Crystal record: Ag6Cu6Sn3Sb (Pmm2)

The starting structure is that of Ag3Sn (Pmmn), with 1/4 of the Sn replaced by Sb and 1/2 of the Ag replaced by Cu in one ordered arrangement.

We optimised the atoms and lattice with plane-wave PBEsol in VASP, keeping the symmetry. For comparison we relaxed it with the machine-learned potential MACE-MPA-0.

Computing times, on virtual CPUs of a shared server
Method | k-points | One run
PBEsol (VASP) | 7×6×3 | 3.2 min on 6 CPUs
MACE-MPA-0 | n/a | under 1 s on 1 CPU
One run is the wall time to compute the 16-atom cell from scratch, at fixed geometry with those k-points, plus any analysis of its bands, orbitals and charges, which differs between methods.

The density of states is a broadened average over interpolated bands, and can be 20% or more from the value at the Fermi level itself.

The crystal is orthorhombic (Pmm2). Its primitive cell in POSCAR format:
Ag6Cu6Sn3Sb
1.0
-4.5115 0 0
0 -5.7827 0
0 0 9.9546
Cu Ag Sn Sb
6 6 3 1
Direct
0.5 0.2334 0.0749
0.5 0.7666 0.0749
0.5 0 0.8332
0 0.5 0.6605
0.5 0.2512 0.5896
0.5 0.7488 0.5896
0.5 0 0.3451
0 0.5 0.1561
0 0.2558 0.4301
0 0.7442 0.4301
0 0.2456 0.916
0 0.7544 0.916
0 0 0.163
0.5 0.5 0.3308
0 0 0.6676
0.5 0.5 0.8224

At 0 K, MACE-MPA-0 finds it unstable, with imaginary vibration in a supercell of 64 atoms (down to 39i cm⁻¹). In PBEsol it is unstable against its elements.

Property | Method and value
Formation energy (eV/atom) | PBEsol gives 0.044, MACE-MPA-0 gives 0.072
Volume per atom (Å³) | PBEsol gives 16.23, MACE-MPA-0 gives 17.21
Bulk modulus (GPa) | MACE-MPA-0 gives 77
Density of states within 0.4 eV of E_F (states/eV per atom) | PBEsol gives 0.26

It has no band gap in PBEsol.